Crystal record: Mn2Ge (P-62m)

The starting structure is a calculated one from the Open Quantum Materials Database.

Structure relaxed by PBEsol in the program VASP. Also run on that structure: r2SCAN (GPAW) and SCAN+rVV10 (VASP). Relaxed separately: the machine-learned potential MACE-MPA-0.

Computing times, on virtual CPUs of a shared Intel Xeon server
Method | k-points | One run
PBEsol (VASP) | 6×6×10 | not given
r2SCAN (GPAW) | 6×6×10 | 3.8 min on 8 CPUs
SCAN+rVV10 (VASP) | 6×6×10 | not given
MACE-MPA-0 | n/a | under 1 s on 1 CPU
PBEsol+DMFT (w2dynamics) | 12×8×8 | not given
One run is the wall time to compute the 9-atom cell from scratch, at fixed geometry with those k-points, plus any analysis of its bands, orbitals and charges, which differs between methods. DMFT's k-points and times are for primitive cells, which can have fewer atoms, and one run covers its bands and all the iterations of its loop.

The formation energy's elemental references include antiferromagnetic fcc Mn. SCAN+rVV10 is the meta-GGA SCAN with nonlocal correlation for dispersion forces. The density of states is a broadened average over interpolated bands, and can be 20% or more from the value at the Fermi level itself. Bulk Mn2Ge was computed with parallel spins. At its relaxed geometry under PBEsol, one antiparallel start ends about 60 meV per magnetic atom higher, and no other order was tried.

The crystal is hexagonal (P-62m). Its primitive cell in POSCAR format:
Mn2Ge
1.0
6.4352 0 0
-3.2176 5.5731 0
0 0 3.3275
Mn Ge
6 3
Direct
0 0.6002 0
0.6002 0 0
0.3998 0.3998 0
0 0.2617 0.5
0.2617 0 0.5
0.7383 0.7383 0.5
0 0 0
0.6667 0.3333 0.5
0.3333 0.6667 0.5

At 0 K, MACE-MPA-0 finds no imaginary vibration in a supercell of 18 atoms.

Property | Method and value
Formation energy (eV/atom) | PBEsol gives −0.050, MACE-MPA-0 gives −0.100
Spin moment per atom (μB) | PBEsol gives 1.85, r2SCAN gives 2.01, SCAN+rVV10 gives 2.03
Volume per atom (Å³) | PBEsol gives 13.26, MACE-MPA-0 gives 13.58
Bulk modulus (GPa) | MACE-MPA-0 gives 99
Density of states at E_F (states/eV per atom) | PBEsol gives 0.59, r2SCAN gives 0.40, SCAN+rVV10 gives 0.42

It has no band gap in PBEsol, and the states at the Fermi level are mainly Mn d. Dynamical mean-field theory (PBEsol+DMFT in w2dynamics; U = 6 eV and J = 0.76 eV on Mn d) describes the paramagnet at 600 K. Such results depend on U and J. The paramagnet is a bad metal, in which d electrons of Mn scatter too strongly to form quasiparticles, so it has no mass enhancement. It has unscreened d moments of up to 3.0 μB.